Relaxed structures from a DFT study of Ge on Ti's site in TiO2 (I41/amd)

They can include metastable forms and reference structures, such as a clean host or a free molecule. Learned potentials proposed many of the starting structures, and made any amorphous part.

A periodic cell (GeO48Ti23, charge +2), relaxed in r2SCAN:
72
Lattice="0 0 9.58 -7.5551 7.5551 0 -9.4438 -1.8888 4.79" pbc="T T T"
Ti -3.747 2.848 1.189
Ti -7.546 6.379 1.226
O -5.665 2.805 1.616
O -9.397 6.742 1.578
O -7.582 2.714 3.22
O -3.774 2.812 3.179
O -11.311 6.623 3.159
O -7.552 6.594 3.193
Ti -5.639 -0.953 3.58
Ti -5.674 2.817 3.584
Ti -9.449 3.044 3.581
Ti -9.435 6.727 3.564
O -5.681 0.927 3.995
O -1.889 0.982 3.993
O -13.143 4.719 3.991
O -5.686 4.7 3.978
O -9.432 4.775 3.95
O -9.402 0.591 4.225
O -9.5 -0.482 5.345
O -9.438 2.849 5.529
O -5.698 -0.943 5.569
O -13.294 2.841 5.578
O -5.66 2.829 5.572
O -9.463 6.615 5.564
Ti -5.721 0.935 5.967
Ti -1.958 0.972 5.987
Ti -13.23 4.727 5.971
Ti -5.638 4.687 5.979
Ti -9.464 4.798 6.047
Ge -9.456 1.194 6.218
O -7.61 1.027 6.419
O -3.812 0.962 6.367
O -11.303 1.09 6.424
O -11.335 4.727 6.392
O -7.546 4.717 6.418
O -15.14 4.799 6.368
O -1.902 0.886 7.928
O -5.681 0.923 7.962
O -9.454 1.005 8.016
O -13.231 4.702 7.955
O -9.448 4.71 7.97
O -5.662 4.721 7.983
Ti -7.514 0.902 8.407
Ti -11.391 1.003 8.431
Ti -3.781 0.957 8.37
Ti -7.526 4.631 8.352
Ti -15.111 4.698 8.368
Ti -11.365 4.745 8.395
O -7.538 -0.965 8.771
O -7.519 2.817 8.828
O -3.755 2.832 8.782
O -11.366 2.863 8.826
O -11.344 6.617 8.779
O -7.561 6.562 8.882
O -15.085 4.687 10.348
O -7.592 0.892 10.38
O -11.325 0.955 10.393
O -3.756 0.966 10.352
O -11.291 4.745 10.39
O -7.563 4.644 10.451
Ti -7.487 -1.022 10.752
Ti -7.541 2.706 10.822
Ti -11.321 2.863 10.799
Ti -11.301 6.64 10.759
O -9.44 -1.007 11.117
O -5.638 -0.916 11.159
O -13.208 2.848 11.201
O -9.438 2.845 11.202
O -7.533 -1.073 12.721
O -11.303 2.762 12.799
Ti -9.424 -1.151 12.976
Ti -13.21 2.834 13.18

A periodic cell (GeO48Ti23, charge +2), relaxed in HSE06:
72
Lattice="0 0 9.58 -7.5551 7.5551 0 -9.4438 -1.8888 4.79" pbc="T T T"
Ti -3.831 2.838 1.171
Ti -7.479 6.48 1.263
O -5.697 2.849 1.617
O -9.386 6.766 1.605
O -11.296 6.584 3.142
O -7.575 2.773 3.169
O -3.781 2.825 3.16
O -7.531 6.55 3.209
Ti -5.626 -0.985 3.565
Ti -5.711 2.805 3.597
Ti -9.469 2.902 3.571
Ti -9.416 6.657 3.588
O -5.606 0.918 3.974
O -1.84 0.964 4.015
O -13.233 4.709 3.994
O -9.439 4.723 4.022
O -5.646 4.685 4.04
O -9.606 0.951 4.114
O -5.589 -0.987 5.54
O -13.202 2.82 5.553
O -5.816 2.774 5.578
O -9.399 2.869 5.595
O -9.455 6.64 5.567
O -8.885 -0.649 5.841
Ti -5.542 0.863 5.919
Ti -1.859 0.962 5.994
Ge -9.638 1.136 5.988
Ti -13.191 4.689 5.987
Ti -5.692 4.655 5.996
Ti -9.451 4.774 6.014
O -7.839 0.389 6.153
O -11.372 0.903 6.379
O -3.79 0.961 6.368
O -15.07 4.646 6.432
O -11.32 4.7 6.421
O -7.566 4.777 6.441
O -5.845 0.95 7.802
O -9.455 1.108 7.863
O -1.932 0.96 7.955
O -13.21 4.733 7.977
O -9.437 4.793 7.989
O -5.694 4.758 7.984
Ti -7.637 0.897 8.435
Ti -11.4 0.97 8.403
Ti -3.784 0.953 8.374
Ti -15.072 4.682 8.407
Ti -11.334 4.74 8.401
Ti -7.563 4.723 8.389
O -7.601 -0.968 8.814
O -3.849 2.825 8.776
O -11.367 2.851 8.812
O -7.569 2.874 8.806
O -11.369 6.638 8.78
O -7.56 6.79 8.963
O -7.586 0.935 10.308
O -3.836 0.955 10.325
O -11.328 0.952 10.354
O -15.099 4.703 10.38
O -11.287 4.749 10.369
O -7.576 4.731 10.398
Ti -7.482 -1.02 10.776
Ti -7.573 2.798 10.773
Ti -11.355 2.855 10.777
Ti -11.268 6.637 10.768
O -5.649 -0.954 11.174
O -9.435 -0.918 11.247
O -13.249 2.786 11.186
O -9.453 2.831 11.201
O -7.532 -0.902 12.741
O -11.351 2.864 12.743
Ti -9.395 -0.863 13.117
Ti -13.239 2.834 13.155

A periodic cell (GeO48Ti23), relaxed in HSE06:
72
Lattice="0 0 9.58 -7.5551 7.5551 0 -9.4438 -1.8888 4.79" pbc="T T T"
Ti -3.741 2.831 1.171
Ti -7.56 6.651 1.225
O -5.664 2.838 1.61
O -9.452 6.614 1.629
O -3.744 2.828 3.144
O -7.541 2.824 3.172
O -11.329 6.59 3.176
O -7.557 6.598 3.19
Ti -5.664 -0.948 3.592
Ti -9.441 2.83 3.595
Ti -5.658 2.837 3.573
Ti -9.447 6.601 3.614
O -5.65 0.946 3.996
O -1.889 0.931 4.01
O -13.216 4.718 4.007
O -9.439 4.687 4.04
O -5.65 4.719 4.007
O -9.44 0.94 4.1
O -9.449 -0.921 5.609
O -5.673 -0.945 5.561
O -13.225 2.838 5.56
O -9.444 2.816 5.613
O -5.67 2.841 5.557
O -9.445 6.608 5.575
Ge -9.446 0.947 5.985
Ti -5.708 0.949 5.961
Ti -1.905 0.932 5.99
Ti -13.222 4.723 5.986
Ti -9.443 4.685 6.014
Ti -5.671 4.72 5.987
O -11.314 0.945 6.364
O -7.58 0.948 6.365
O -3.787 0.948 6.4
O -15.11 4.727 6.416
O -11.338 4.728 6.415
O -7.553 4.733 6.42
O -9.44 0.939 7.873
O -5.693 0.941 7.933
O -1.897 0.943 7.965
O -13.218 4.714 7.967
O -9.436 4.722 7.979
O -5.664 4.728 7.967
Ti -11.332 0.939 8.381
Ti -7.551 0.944 8.382
Ti -3.782 0.935 8.364
Ti -15.105 4.721 8.386
Ti -11.333 4.719 8.386
Ti -7.548 4.725 8.403
O -7.554 -0.946 8.8
O -11.319 2.829 8.802
O -7.546 2.841 8.799
O -3.781 2.826 8.788
O -11.337 6.609 8.796
O -7.55 6.638 8.83
O -11.322 0.943 10.343
O -3.788 0.941 10.348
O -7.58 0.95 10.341
O -15.12 4.727 10.362
O -11.335 4.722 10.361
O -7.564 4.732 10.367
Ti -7.559 -0.941 10.777
Ti -11.332 2.83 10.777
Ti -7.543 2.849 10.776
Ti -11.33 6.614 10.777
O -9.45 -0.924 11.212
O -5.672 -0.933 11.195
O -13.222 2.834 11.194
O -9.444 2.826 11.214
O -7.552 -0.944 12.754
O -11.328 2.818 12.755
Ti -9.442 -0.95 13.171
Ti -13.219 2.834 13.17

A periodic cell (GeO48Ti23, charge +1, net moment 1 μB), relaxed in HSE06:
72
Lattice="0 0 9.58 -7.5551 7.5551 0 -9.4438 -1.8888 4.79" pbc="T T T"
Ti -3.736 2.829 1.174
Ti -7.552 6.471 1.244
O -5.661 2.832 1.611
O -9.429 6.682 1.607
O -3.737 2.825 3.138
O -7.542 2.804 3.176
O -7.556 6.514 3.201
O -11.318 6.593 3.159
Ti -5.649 -0.949 3.588
Ti -9.452 2.846 3.581
Ti -5.66 2.833 3.571
Ti -9.44 6.622 3.607
O -5.64 0.944 3.994
O -1.859 0.936 4.008
O -13.204 4.72 4.004
O -9.454 4.69 4.026
O -5.63 4.713 4.008
O -9.446 0.904 4.135
O -5.664 -0.946 5.553
O -13.228 2.836 5.566
O -9.44 2.839 5.604
O -5.692 2.834 5.564
O -9.456 6.614 5.566
O -9.447 -0.898 5.806
Ti -5.72 0.936 5.957
Ti -1.942 0.943 5.982
Ge -9.451 1.052 6.014
Ti -13.213 4.722 5.98
Ti -9.45 4.72 6.004
Ti -5.661 4.696 5.98
O -11.297 0.915 6.352
O -7.6 0.904 6.355
O -3.793 0.954 6.389
O -11.337 4.732 6.411
O -7.552 4.746 6.415
O -15.123 4.775 6.4
O -5.711 0.942 7.921
O -9.445 1.029 7.894
O -1.912 0.948 7.965
O -13.229 4.719 7.958
O -9.441 4.736 7.97
O -5.666 4.741 7.963
Ti -7.561 0.944 8.383
Ti -3.793 0.949 8.36
Ti -11.334 0.956 8.396
Ti -15.106 4.722 8.387
Ti -11.342 4.729 8.386
Ti -7.55 4.714 8.358
O -7.583 -0.947 8.8
O -11.344 2.844 8.804
O -3.793 2.831 8.784
O -7.533 2.853 8.797
O -11.349 6.615 8.791
O -7.553 6.667 8.875
O -11.326 0.943 10.339
O -7.574 0.938 10.338
O -3.798 0.945 10.341
O -15.111 4.725 10.359
O -11.307 4.728 10.366
O -7.567 4.697 10.376
Ti -7.511 -0.981 10.774
Ti -11.337 2.849 10.777
Ti -7.532 2.774 10.787
Ti -11.311 6.63 10.764
O -9.449 -0.932 11.226
O -5.663 -0.937 11.181
O -13.218 2.835 11.191
O -9.438 2.813 11.219
O -7.544 -0.948 12.757
O -11.329 2.806 12.756
Ti -9.442 -0.942 13.085
Ti -13.222 2.837 13.169

A periodic cell (GeO48Ti23, charge +2), relaxed in DD-RSH-CAM:
72
Lattice="0 0 9.58 -7.5551 7.5551 0 -9.4438 -1.8888 4.79" pbc="T T T"
Ti -3.83 2.837 1.172
Ti -7.483 6.462 1.265
O -5.693 2.826 1.622
O -9.393 6.72 1.623
O -3.78 2.83 3.149
O -11.302 6.598 3.136
O -7.575 2.785 3.163
O -7.534 6.56 3.2
Ti -5.628 -0.976 3.567
Ti -5.706 2.807 3.595
Ti -9.474 2.898 3.572
Ti -9.418 6.652 3.59
O -5.617 0.922 3.984
O -1.848 0.964 4.02
O -13.228 4.714 4.005
O -9.444 4.722 4.035
O -5.658 4.69 4.047
O -9.6 0.957 4.12
O -5.598 -0.985 5.531
O -13.214 2.821 5.544
O -5.774 2.781 5.561
O -9.422 2.869 5.588
O -9.436 6.636 5.561
O -8.892 -0.619 5.846
Ti -5.525 0.868 5.918
Ti -1.85 0.959 5.992
Ge -9.639 1.139 5.988
Ti -13.192 4.69 5.987
Ti -5.683 4.663 5.996
Ti -9.45 4.773 6.013
O -7.865 0.403 6.149
O -11.369 0.924 6.387
O -3.778 0.943 6.381
O -15.073 4.654 6.442
O -11.321 4.712 6.43
O -7.562 4.748 6.448
O -5.86 0.956 7.78
O -1.929 0.968 7.949
O -9.461 1.102 7.857
O -13.215 4.728 7.967
O -9.437 4.789 7.979
O -5.694 4.757 7.972
Ti -7.643 0.888 8.429
Ti -11.396 0.974 8.403
Ti -3.763 0.953 8.378
Ti -15.08 4.683 8.406
Ti -11.341 4.741 8.398
Ti -7.564 4.702 8.384
O -7.6 -0.97 8.822
O -3.846 2.825 8.786
O -11.363 2.853 8.823
O -7.577 2.871 8.811
O -11.369 6.637 8.792
O -7.567 6.808 8.987
O -11.333 0.95 10.344
O -7.587 0.933 10.3
O -3.806 0.951 10.317
O -15.103 4.704 10.372
O -11.302 4.744 10.355
O -7.558 4.718 10.383
Ti -7.487 -1.015 10.776
Ti -7.57 2.788 10.775
Ti -11.352 2.852 10.777
Ti -11.275 6.627 10.768
O -5.65 -0.953 11.182
O -13.245 2.801 11.2
O -9.451 2.833 11.21
O -9.434 -0.917 11.254
O -7.53 -0.901 12.732
O -11.353 2.86 12.733
Ti -9.386 -0.857 13.122
Ti -13.24 2.84 13.157

A periodic cell (GeO48Ti23), relaxed in DD-RSH-CAM:
72
Lattice="0 0 9.58 -7.5551 7.5551 0 -9.4438 -1.8888 4.79" pbc="T T T"
Ti -3.743 2.832 1.173
Ti -7.561 6.651 1.223
O -5.665 2.838 1.622
O -9.452 6.614 1.637
O -3.745 2.829 3.137
O -7.542 2.826 3.163
O -11.329 6.594 3.165
O -7.557 6.601 3.179
Ti -5.663 -0.949 3.592
Ti -9.441 2.829 3.601
Ti -5.658 2.836 3.576
Ti -9.447 6.602 3.611
O -5.653 0.945 4.006
O -1.889 0.932 4.019
O -13.217 4.718 4.017
O -9.441 4.688 4.047
O -5.653 4.719 4.017
O -9.441 0.94 4.109
O -5.67 2.84 5.549
O -9.448 -0.922 5.601
O -5.674 -0.945 5.552
O -13.222 2.838 5.551
O -9.444 2.817 5.605
O -9.445 6.61 5.563
Ge -9.447 0.947 5.984
Ti -5.708 0.949 5.962
Ti -1.904 0.935 5.989
Ti -13.223 4.724 5.986
Ti -9.444 4.687 6.012
Ti -5.672 4.72 5.986
O -11.314 0.944 6.373
O -7.58 0.947 6.373
O -3.786 0.947 6.412
O -15.11 4.727 6.426
O -11.338 4.725 6.425
O -7.554 4.729 6.428
O -9.44 0.94 7.863
O -5.691 0.942 7.925
O -1.895 0.943 7.955
O -13.217 4.716 7.957
O -9.436 4.722 7.968
O -5.663 4.727 7.957
Ti -11.331 0.939 8.376
Ti -7.551 0.944 8.377
Ti -3.78 0.935 8.367
Ti -15.105 4.72 8.386
Ti -11.332 4.719 8.386
Ti -7.548 4.723 8.401
O -7.555 -0.946 8.809
O -11.321 2.829 8.811
O -7.547 2.839 8.808
O -3.78 2.827 8.799
O -11.337 6.609 8.806
O -7.55 6.636 8.838
O -11.322 0.945 10.331
O -7.576 0.95 10.329
O -3.784 0.943 10.34
O -15.119 4.727 10.352
O -11.334 4.722 10.351
O -7.561 4.731 10.355
Ti -7.559 -0.941 10.777
Ti -11.333 2.831 10.778
Ti -7.545 2.848 10.776
Ti -11.331 6.615 10.777
O -9.449 -0.928 11.224
O -5.673 -0.935 11.206
O -13.222 2.833 11.204
O -9.445 2.826 11.227
O -7.552 -0.944 12.744
O -11.327 2.82 12.746
Ti -9.441 -0.95 13.177
Ti -13.219 2.833 13.17

A periodic cell (GeO48Ti23, charge +1, net moment 1 μB), relaxed in DD-RSH-CAM:
72
Lattice="0 0 9.58 -7.5551 7.5551 0 -9.4438 -1.8888 4.79" pbc="T T T"
Ti -3.742 2.83 1.171
Ti -7.553 6.449 1.255
O -5.661 2.827 1.621
O -9.423 6.659 1.617
O -3.741 2.832 3.131
O -7.548 2.807 3.164
O -7.558 6.52 3.198
O -11.321 6.595 3.151
Ti -5.651 -0.951 3.587
Ti -5.657 2.833 3.572
Ti -9.446 2.854 3.585
Ti -9.445 6.623 3.609
O -5.645 0.944 4.003
O -1.872 0.944 4.018
O -13.206 4.72 4.013
O -9.453 4.697 4.031
O -5.638 4.712 4.017
O -9.447 0.906 4.155
O -5.67 -0.947 5.543
O -13.225 2.836 5.553
O -5.688 2.831 5.551
O -9.441 2.851 5.586
O -9.456 6.619 5.553
O -9.445 -0.897 5.81
Ti -5.715 0.938 5.955
Ti -1.94 0.949 5.979
Ge -9.451 1.077 6.024
Ti -13.215 4.723 5.981
Ti -9.45 4.729 6.006
Ti -5.657 4.702 5.982
O -11.291 0.932 6.364
O -7.605 0.919 6.362
O -3.793 0.952 6.401
O -11.336 4.732 6.419
O -7.553 4.741 6.424
O -15.129 4.753 6.411
O -5.704 0.943 7.915
O -9.445 1.027 7.888
O -13.228 4.714 7.947
O -1.9 0.948 7.95
O -9.44 4.734 7.959
O -5.669 4.734 7.954
Ti -7.556 0.942 8.374
Ti -3.794 0.946 8.363
Ti -11.337 0.957 8.386
Ti -15.104 4.718 8.39
Ti -11.342 4.727 8.385
Ti -7.547 4.712 8.361
O -7.572 -0.948 8.809
O -11.338 2.841 8.811
O -7.539 2.841 8.804
O -3.787 2.831 8.794
O -11.347 6.615 8.8
O -7.552 6.666 8.892
O -11.329 0.945 10.331
O -7.568 0.933 10.327
O -3.787 0.945 10.331
O -15.108 4.722 10.347
O -11.313 4.729 10.351
O -7.562 4.685 10.36
Ti -7.518 -0.97 10.767
Ti -11.328 2.841 10.776
Ti -7.539 2.776 10.784
Ti -11.317 6.624 10.765
O -9.446 -0.934 11.234
O -5.661 -0.939 11.194
O -13.219 2.834 11.203
O -9.438 2.814 11.218
O -7.554 -0.946 12.744
O -11.327 2.814 12.744
Ti -9.442 -0.94 13.094
Ti -13.219 2.836 13.168
